Tetragonal HfZrZnGa from first principles

This crystal was derived from HfTiZnGa (I-4m2) by replacing Ti by Zr.

Method
We optimised the atoms and lattice with plane-wave r2SCAN in our DFT code, keeping the symmetry. For comparison we relaxed it with the hybrid HSE06 (our DFT code) and PBEsol (our DFT code).

Computing times, on virtual CPUs of a shared AMD EPYC server
Method | k-points | One run
r2SCAN (our DFT code) | 12×12×12 | 64 s on 1 CPU
PBEsol (our DFT code) | 12×12×12 | 54 s on 1 CPU
r2SCAN+SOC (our DFT code) | 12×12×12 | 3.1 min on 6 CPUs
MS-B86bl (VASP) | 12×12×12 | not given
HSE06 (our DFT code) | 10×10×10 | 57 s on 8 CPUs
RPA@r2SCAN (VASP) | n/a | not given
One run is the wall time to compute the 4-atom cell from scratch, at fixed geometry with those k-points, plus any analysis of its bands, orbitals and charges, which differs between methods. The RPA's time for a cell covers about twenty starts of its program, on the primitive cell and several k-meshes, which count as one run.

HSE06 tends to make a metal's bands too wide and its moments too large, so a GGA is often nearer to measurement. The density of states is a broadened average over interpolated bands, and can be 20% or more from the value at the Fermi level itself.

Structure
{"space_group": "I-4m2 (No. 119)", "abc_angstrom": [4.31, 4.31, 7.812], "angles": [90, 90, 90], "sites": [["Zr", "2b", 0, 0, 0.5], ["Zn", "2d", 0.5, 0, 0.25], ["Ga", "2c", 0, 0.5, 0.25], ["Hf", "2a", 0, 0, 0]]}

Properties
Property | Method and value
Formation energy (eV/atom) | r2SCAN gives −0.397, HSE06 gives −0.373, PBEsol gives −0.393
Volume per atom (Å³) | r2SCAN gives 18.14, HSE06 gives 18.36, PBEsol gives 17.69
Bulk modulus (GPa) | PBEsol gives 119
Density of states at E_F (states/eV per atom) | r2SCAN gives 0.66, HSE06 gives 0.56, PBEsol gives 0.70
Shear modulus (GPa) | PBEsol gives 51
Debye temperature from elasticity (K) | PBEsol gives 295

It has no band gap in r2SCAN, and the states at the Fermi level are mainly Zr d and Hf d. It has none in HSE06 either.

Stability
At 0 K, r2SCAN finds no imaginary vibration at the zone centre, though the machine-learned potential PET-OMAD-S finds it unstable, with imaginary vibration in a supercell of 32 atoms (down to 27i cm⁻¹). The RPA's numerical error is about 5 meV per atom in a crystal with a clear gap and 15 in one without, or at times three times that, so it doesn't resolve smaller differences. In RPA@r2SCAN (VASP), at the r2SCAN geometry, this crystal's formation energy from the elements is −0.362 eV/atom.